Relaxed structures: Nb2Mo2Ge3Si5

In Nb2Mo2Ge3Si5, every Nb atom was replaced by Ti, V or Ta. Each began in the structure of Nb2Mo2Ge3Si5, and the atoms and the lattice relaxed within its symmetry.

Nb2Mo2Ge3Si5 (Amm2), relaxed in AM05 (VASP):
{"group": "Amm2", "cell": {"a": 9.198, "b": 4.606, "c": 8.113}, "sites": [["Ge", "2a", 0, 0, 0.3324], ["Ge", "2a", 0, 0, 0.6665], ["Ge", "2b", 0.5, 0, 0.668], ["Mo", "4c", 0.2523, 0, 0.4982], ["Nb", "2a", 0, 0, 0.0001], ["Nb", "2b", 0.5, 0, 0], ["Si", "2b", 0.5, 0, 0.3338], ["Si", "4c", 0.2499, 0, 0.8372], ["Si", "4c", 0.253, 0, 0.1641]]}

Nb2Mo2Ge3Si5 (Amm2), relaxed in optB88-vdW (CP2K):
{"group": "Amm2", "cell": {"a": 9.405, "b": 4.706, "c": 8.254}, "sites": [["Ge", "2a", 0, 0, 0.3332], ["Ge", "2a", 0, 0, 0.6651], ["Ge", "2b", 0.5, 0, 0.6678], ["Mo", "4c", 0.2535, 0, 0.4973], ["Nb", "2a", 0, 0, 0], ["Nb", "2b", 0.5, 0, 0.9997], ["Si", "2b", 0.5, 0, 0.3356], ["Si", "4c", 0.2495, 0, 0.8399], ["Si", "4c", 0.254, 0, 0.1621]]}

Ti2Mo2Ge3Si5 (Amm2), relaxed in PBEsol (Quantum ESPRESSO):
{"group": "Amm2", "cell": {"a": 9.182, "b": 4.581, "c": 8.066}, "sites": [["Ge", "2a", 0, 0, 0.3304], ["Ge", "2a", 0, 0, 0.6683], ["Ge", "2b", 0.5, 0, 0.6699], ["Mo", "4c", 0.2524, 0, 0.4983], ["Si", "2b", 0.5, 0, 0.3315], ["Si", "4c", 0.2498, 0, 0.8389], ["Si", "4c", 0.2541, 0, 0.1626], ["Ti", "2a", 0, 0, 0.0004], ["Ti", "2b", 0.5, 0, 0.9999]]}

Ti2Mo2Ge3Si5 (Amm2), relaxed in AM05 (VASP):
{"group": "Amm2", "cell": {"a": 9.159, "b": 4.57, "c": 8.059}, "sites": [["Ge", "2a", 0, 0, 0.3303], ["Ge", "2a", 0, 0, 0.6685], ["Ge", "2b", 0.5, 0, 0.67], ["Mo", "4c", 0.2523, 0, 0.4984], ["Si", "2b", 0.5, 0, 0.3313], ["Si", "4c", 0.2499, 0, 0.8385], ["Si", "4c", 0.254, 0, 0.1629], ["Ti", "2a", 0, 0, 0.0004], ["Ti", "2b", 0.5, 0, 0.9999]]}

Ti2Mo2Ge3Si5 (Amm2), relaxed in optB88-vdW (CP2K):
{"group": "Amm2", "cell": {"a": 9.386, "b": 4.676, "c": 8.192}, "sites": [["Ge", "2a", 0, 0, 0.3307], ["Ge", "2a", 0, 0, 0.6672], ["Ge", "2b", 0.5, 0, 0.6701], ["Mo", "4c", 0.2538, 0, 0.4974], ["Si", "2b", 0.5, 0, 0.333], ["Si", "4c", 0.2489, 0, 0.8417], ["Si", "4c", 0.2554, 0, 0.1605], ["Ti", "2a", 0, 0, 0.0004], ["Ti", "2b", 0.5, 0, 0.9993]]}

V2Mo2Ge3Si5 (Amm2), relaxed in AM05 (VASP):
{"group": "Amm2", "cell": {"a": 9.022, "b": 4.517, "c": 7.915}, "sites": [["Ge", "2a", 0, 0, 0.331], ["Ge", "2a", 0, 0, 0.6669], ["Ge", "2b", 0.5, 0, 0.6692], ["Mo", "4c", 0.2523, 0, 0.4983], ["Si", "2b", 0.5, 0, 0.3334], ["Si", "4c", 0.25, 0, 0.8399], ["Si", "4c", 0.2542, 0, 0.1615], ["V", "2a", 0, 0, 0.9999], ["V", "2b", 0.5, 0, 0.0004]]}

V2Mo2Ge3Si5 (Amm2), relaxed in optB88-vdW (CP2K):
{"group": "Amm2", "cell": {"a": 9.229, "b": 4.614, "c": 8.044}, "sites": [["Ge", "2a", 0, 0, 0.3312], ["Ge", "2a", 0, 0, 0.6653], ["Ge", "2b", 0.5, 0, 0.6695], ["Mo", "4c", 0.2534, 0, 0.4976], ["Si", "2b", 0.5, 0, 0.3351], ["Si", "4c", 0.2492, 0, 0.8424], ["Si", "4c", 0.2558, 0, 0.1596], ["V", "2a", 0, 0, 0.9995], ["V", "2b", 0.5, 0, 0.0001]]}

Ta2Mo2Ge3Si5 (Amm2), relaxed in PBEsol (Quantum ESPRESSO):
{"group": "Amm2", "cell": {"a": 9.218, "b": 4.622, "c": 8.107}, "sites": [["Ge", "2a", 0, 0, 0.3326], ["Ge", "2a", 0, 0, 0.6664], ["Ge", "2b", 0.5, 0, 0.6679], ["Mo", "4c", 0.2524, 0, 0.4982], ["Si", "2b", 0.5, 0, 0.3338], ["Si", "4c", 0.2498, 0, 0.8375], ["Si", "4c", 0.2529, 0, 0.1639], ["Ta", "2a", 0, 0, 0.0002], ["Ta", "2b", 0.5, 0, 0]]}

Ta2Mo2Ge3Si5 (Amm2), relaxed in AM05 (VASP):
{"group": "Amm2", "cell": {"a": 9.198, "b": 4.612, "c": 8.099}, "sites": [["Ge", "2a", 0, 0, 0.3324], ["Ge", "2a", 0, 0, 0.6667], ["Ge", "2b", 0.5, 0, 0.6681], ["Mo", "4c", 0.2524, 0, 0.4982], ["Si", "2b", 0.5, 0, 0.3335], ["Si", "4c", 0.2499, 0, 0.8371], ["Si", "4c", 0.2529, 0, 0.1642], ["Ta", "2a", 0, 0, 0.0002], ["Ta", "2b", 0.5, 0, 0]]}

Ta2Mo2Ge3Si5 (Amm2), relaxed in optB88-vdW (CP2K):
{"group": "Amm2", "cell": {"a": 9.397, "b": 4.709, "c": 8.232}, "sites": [["Ge", "2a", 0, 0, 0.3331], ["Ge", "2a", 0, 0, 0.6653], ["Ge", "2b", 0.5, 0, 0.668], ["Mo", "4c", 0.2536, 0, 0.4974], ["Si", "2b", 0.5, 0, 0.3351], ["Si", "4c", 0.2495, 0, 0.8399], ["Si", "4c", 0.2538, 0, 0.1621], ["Ta", "2a", 0, 0, 0.0001], ["Ta", "2b", 0.5, 0, 0.9997]]}

V2Mo2Ge3Si5 (Amm2), held on the lattice of Nb2Mo2Ge3Si5, relaxed in r2SCAN (VASP):
{"group": "Amm2", "cell": {"a": 9.273, "b": 4.644, "c": 8.135}, "sites": [["Ge", "2a", 0, 0, 0.3318], ["Ge", "2a", 0, 0, 0.6656], ["Ge", "2b", 0.5, 0, 0.6684], ["Mo", "4c", 0.2529, 0, 0.4978], ["Si", "2b", 0.5, 0, 0.335], ["Si", "4c", 0.2497, 0, 0.8422], ["Si", "4c", 0.255, 0, 0.1596], ["V", "2a", 0, 0, 0.9997], ["V", "2b", 0.5, 0, 0.0002]]}

V2Mo2Ge3Si5 (Amm2), held on the lattice of Nb2Mo2Ge3Si5, relaxed in PBEsol (Quantum ESPRESSO):
{"group": "Amm2", "cell": {"a": 9.22, "b": 4.617, "c": 8.123}, "sites": [["Ge", "2a", 0, 0, 0.332], ["Ge", "2a", 0, 0, 0.6654], ["Ge", "2b", 0.5, 0, 0.6683], ["Mo", "4c", 0.2527, 0, 0.4979], ["Si", "2b", 0.5, 0, 0.335], ["Si", "4c", 0.2498, 0, 0.8416], ["Si", "4c", 0.2546, 0, 0.1601], ["V", "2a", 0, 0, 0.9998], ["V", "2b", 0.5, 0, 0.0002]]}

V2Mo2Ge3Si5 (Amm2), held on the lattice of Nb2Mo2Ge3Si5, relaxed in AM05 (VASP):
{"group": "Amm2", "cell": {"a": 9.198, "b": 4.606, "c": 8.113}, "sites": [["Ge", "2a", 0, 0, 0.3318], ["Ge", "2a", 0, 0, 0.6657], ["Ge", "2b", 0.5, 0, 0.6685], ["Mo", "4c", 0.2526, 0, 0.498], ["Si", "2b", 0.5, 0, 0.3347], ["Si", "4c", 0.2498, 0, 0.8412], ["Si", "4c", 0.2545, 0, 0.1605], ["V", "2a", 0, 0, 0.9998], ["V", "2b", 0.5, 0, 0.0002]]}

V2Mo2Ge3Si5 (Amm2), held on the lattice of Nb2Mo2Ge3Si5, relaxed in optB88-vdW (CP2K):
{"group": "Amm2", "cell": {"a": 9.403, "b": 4.706, "c": 8.254}, "sites": [["Ge", "2a", 0, 0, 0.3322], ["Ge", "2a", 0, 0, 0.6636], ["Ge", "2b", 0.5, 0, 0.6687], ["Mo", "4c", 0.254, 0, 0.4969], ["Si", "2b", 0.5, 0, 0.3373], ["Si", "4c", 0.2489, 0, 0.8445], ["Si", "4c", 0.2565, 0, 0.1582], ["V", "2a", 0, 0, 0.9993], ["V", "2b", 0.5, 0, 0.9997]]}
